Cubic NaCo4Sb12 from first principles

The starting structure is that of NaFe4Sb12 (Im-3), with Fe replaced by Co.

Method
VASP relaxed the atoms and the lattice in PBE, with PBE PAW potentials (Na_pv, Co, Sb), a 520 eV cutoff, Gaussian smearing of 0.1 eV and 4×4×4 k-points along the computed cell's own vectors. The spins are collinear and spin–orbit coupling is left out, so no moment has an orbital part. An atom's moment is the part within a sphere round it, so the atoms' moments needn't add up to the cell's.

Computing times, on virtual CPUs of a shared Intel Xeon server
Method | k-points | Work | Runs | Total CPU time
PBE (VASP) | 4×4×4 | 1 cell of 17 atoms, relaxed | 4 | 78 min
A total includes any relaxation, mostly from another method's geometry, and further runs for band edges, spin states, other properties or references, whose cells and meshes can differ.

The PBE formation energy is against the pure elements, each relaxed by the same method, and has no fitted corrections. In a test on known compounds, such values lay typically 0.05 eV per atom from measured enthalpies, and over 0.18 in one case of ten. It doesn't show whether the crystal is stable against other compounds.

Results
Net spin moment of the 17-atom cell: PBE gives 0.00 μB
Formation energy: PBE gives −0.200 eV/atom
Volume: PBE gives 22.71 Å³ per atom

In PBE the state given has no atom with a moment of 0.1 μB or more, and no gap or one of under 0.1 eV. Its spins started with sizes of 2.5 μB on Co. The crystal was first relaxed from a start with parallel spins, and two other patterns of signs were then tried at that geometry. Both ended with much the same moments as the first. An order that wasn't tried may lie lower. The relaxation kept the symmetry of the atoms and their starting spins. Any distortions of under 0.02 Å were then averaged out.

Structure
The crystal is cubic (Im-3). Its 17-atom cell in fractional coordinates:
a, b, c = 7.945, 7.945, 7.945 Å; α, β, γ = 109.47°, 109.47°, 109.47°
Na 0 0 0
Co 0.5 0.5 0.5
Co 0.5 0 0
Co 0 0.5 0
Co 0 0 0.5
Sb 0.3347 0.1608 0.4954
Sb 0.8392 0.1739 0.3347
Sb 0.8261 0.6653 0.1608
Sb 0.8392 0.5046 0.6653
Sb 0.1739 0.3347 0.8392
Sb 0.1608 0.8261 0.6653
Sb 0.5046 0.6653 0.8392
Sb 0.4954 0.3347 0.1608
Sb 0.1608 0.4954 0.3347
Sb 0.3347 0.8392 0.1739
Sb 0.6653 0.1608 0.8261
Sb 0.6653 0.8392 0.5046

Spin moments in μB, in the same order of atoms:
PBE: 0.00 0.00 0.00 0.00 0.00 0.00 0.00 0.00 0.00 0.00 0.00 0.00 0.00 0.00 0.00 0.00 0.00